Relaxed structures: Y2Ni4SnGe3

One point defect at a time was put into Y2Ni4SnGe3: Ge-on-Ni antisite (site 2 of 3); Ge interstitial. The perfect cell has 30 atoms. Its lattice was held, and the atoms relaxed.

Y2Ni4SnGe3 (P-4m2), relaxed in r2SCAN:
{"group": "P-4m2", "cell": {"a": 4.103, "c": 9.829}, "sites": [["Ge", "1d", 0, 0, 0.5], ["Ge", "2g", 0, 0.5, 0.1231], ["Ni", "1a", 0, 0, 0], ["Ni", "1b", 0.5, 0.5, 0], ["Ni", "2g", 0, 0.5, 0.359], ["Sn", "1c", 0.5, 0.5, 0.5], ["Y", "2g", 0, 0.5, 0.7646]]}

Y2Ni4SnGe3 (P-4m2), relaxed in PBEsol:
{"group": "P-4m2", "cell": {"a": 4.076, "c": 9.784}, "sites": [["Ge", "1d", 0, 0, 0.5], ["Ge", "2g", 0, 0.5, 0.1232], ["Ni", "1a", 0, 0, 0], ["Ni", "1b", 0.5, 0.5, 0], ["Ni", "2g", 0, 0.5, 0.3584], ["Sn", "1c", 0.5, 0.5, 0.5], ["Y", "2g", 0, 0.5, 0.7644]]}

Y2Ni4SnGe3 (P-4m2), relaxed in r2SCAN+rVV10:
{"group": "P-4m2", "cell": {"a": 4.086, "c": 9.807}, "sites": [["Ge", "1d", 0, 0, 0.5], ["Ge", "2g", 0, 0.5, 0.1233], ["Ni", "1a", 0, 0, 0], ["Ni", "1b", 0.5, 0.5, 0], ["Ni", "2g", 0, 0.5, 0.3588], ["Sn", "1c", 0.5, 0.5, 0.5], ["Y", "2g", 0, 0.5, 0.7642]]}

A neutral Ge-on-Ni antisite (site 2 of 3) in Y2Ni4SnGe3 (P-4m2), 30-atom cell, relaxed in r2SCAN:
{"group": "C222", "cell": {"a": 5.802, "b": 17.407, "c": 9.829}, "sites": [["Ge", "2b", 0, 0.5, 0], ["Ge", "2d", 0, 0, 0.5], ["Ge", "4h", 0, 0.333, 0.5], ["Ge", "4k", 0.25, 0.25, 0.1243], ["Ge", "8l", 0.2342, 0.0882, 0.8679], ["Ni", "2a", 0, 0, 0], ["Ni", "4g", 0, 0.1678, 0], ["Ni", "4g", 0, 0.3331, 0], ["Ni", "4k", 0.25, 0.25, 0.3599], ["Ni", "8l", 0.2494, 0.4166, 0.6366], ["Sn", "2c", 0, 0.5, 0.5], ["Sn", "4h", 0, 0.1673, 0.5], ["Y", "4k", 0.25, 0.25, 0.7631], ["Y", "8l", 0.2478, 0.4166, 0.2407]]}

A neutral Ge-on-Ni antisite (site 2 of 3) in Y2Ni4SnGe3 (P-4m2), 30-atom cell, relaxed in PBEsol:
{"group": "C222", "cell": {"a": 5.765, "b": 17.295, "c": 9.784}, "sites": [["Ge", "2b", 0, 0.5, 0], ["Ge", "2d", 0, 0, 0.5], ["Ge", "4h", 0, 0.3329, 0.5], ["Ge", "4k", 0.25, 0.25, 0.1246], ["Ge", "8l", 0.2331, 0.0885, 0.8679], ["Ni", "2a", 0, 0, 0], ["Ni", "4g", 0, 0.1683, 0], ["Ni", "4g", 0, 0.3334, 0], ["Ni", "4k", 0.25, 0.25, 0.3594], ["Ni", "8l", 0.2494, 0.4166, 0.637], ["Sn", "2c", 0, 0.5, 0.5], ["Sn", "4h", 0, 0.1673, 0.5], ["Y", "4k", 0.25, 0.25, 0.7626], ["Y", "8l", 0.2473, 0.4168, 0.2405]]}

A neutral Ge-on-Ni antisite (site 2 of 3) in Y2Ni4SnGe3 (P-4m2), 30-atom cell, relaxed in r2SCAN+rVV10:
{"group": "C222", "cell": {"a": 5.779, "b": 17.337, "c": 9.807}, "sites": [["Ge", "2b", 0, 0.5, 0], ["Ge", "2d", 0, 0, 0.5], ["Ge", "4h", 0, 0.3329, 0.5], ["Ge", "4k", 0.25, 0.25, 0.1244], ["Ge", "8l", 0.2342, 0.0882, 0.8678], ["Ni", "2a", 0, 0, 0], ["Ni", "4g", 0, 0.1678, 0], ["Ni", "4g", 0, 0.3332, 0], ["Ni", "4k", 0.25, 0.25, 0.3597], ["Ni", "8l", 0.2494, 0.4166, 0.6367], ["Sn", "2c", 0, 0.5, 0.5], ["Sn", "4h", 0, 0.1673, 0.5], ["Y", "4k", 0.25, 0.25, 0.7627], ["Y", "8l", 0.2478, 0.4166, 0.2409]]}

A neutral Ge interstitial in Y2Ni4SnGe3 (P-4m2), 30-atom cell, relaxed in r2SCAN:
{"group": "C222", "cell": {"a": 5.802, "b": 17.407, "c": 9.829}, "sites": [["Ge", "4g", 0, 0.1681, 0], ["Ge", "4j", 0, 0.5, 0.1188], ["Ge", "4k", 0.25, 0.25, 0.3699], ["Ge", "8l", 0.2457, 0.4143, 0.6125], ["Ni", "2c", 0, 0.5, 0.5], ["Ni", "2d", 0, 0, 0.5], ["Ni", "4h", 0, 0.1734, 0.5], ["Ni", "4h", 0, 0.3282, 0.5], ["Ni", "4k", 0.25, 0.25, 0.1339], ["Ni", "8l", 0.2221, 0.0904, 0.845], ["Sn", "2a", 0, 0, 0], ["Sn", "4g", 0, 0.3402, 0], ["Y", "4k", 0.25, 0.25, 0.7399], ["Y", "8l", 0.225, 0.091, 0.2833]]}

A neutral Ge interstitial in Y2Ni4SnGe3 (P-4m2), 30-atom cell, relaxed in PBEsol:
{"group": "C222", "cell": {"a": 5.765, "b": 17.295, "c": 9.784}, "sites": [["Ge", "4g", 0, 0.1687, 0], ["Ge", "4j", 0, 0.5, 0.1204], ["Ge", "4k", 0.25, 0.25, 0.3694], ["Ge", "8l", 0.2445, 0.4144, 0.6132], ["Ni", "2c", 0, 0.5, 0.5], ["Ni", "2d", 0, 0, 0.5], ["Ni", "4h", 0, 0.173, 0.5], ["Ni", "4h", 0, 0.3278, 0.5], ["Ni", "4k", 0.25, 0.25, 0.1341], ["Ni", "8l", 0.2199, 0.0909, 0.8449], ["Sn", "2a", 0, 0, 0], ["Sn", "4g", 0, 0.3409, 0], ["Y", "4k", 0.25, 0.25, 0.7403], ["Y", "8l", 0.2249, 0.091, 0.2835]]}

A neutral Ge interstitial in Y2Ni4SnGe3 (P-4m2), 30-atom cell, relaxed in r2SCAN+rVV10:
{"group": "C222", "cell": {"a": 5.779, "b": 17.337, "c": 9.807}, "sites": [["Ge", "4g", 0, 0.1682, 0], ["Ge", "4j", 0, 0.5, 0.1189], ["Ge", "4k", 0.25, 0.25, 0.3696], ["Ge", "8l", 0.2452, 0.4143, 0.6128], ["Ni", "2c", 0, 0.5, 0.5], ["Ni", "2d", 0, 0, 0.5], ["Ni", "4h", 0, 0.1732, 0.5], ["Ni", "4h", 0, 0.328, 0.5], ["Ni", "4k", 0.25, 0.25, 0.134], ["Ni", "8l", 0.2216, 0.0905, 0.845], ["Sn", "2a", 0, 0, 0], ["Sn", "4g", 0, 0.3403, 0], ["Y", "4k", 0.25, 0.25, 0.7403], ["Y", "8l", 0.2253, 0.0909, 0.2833]]}
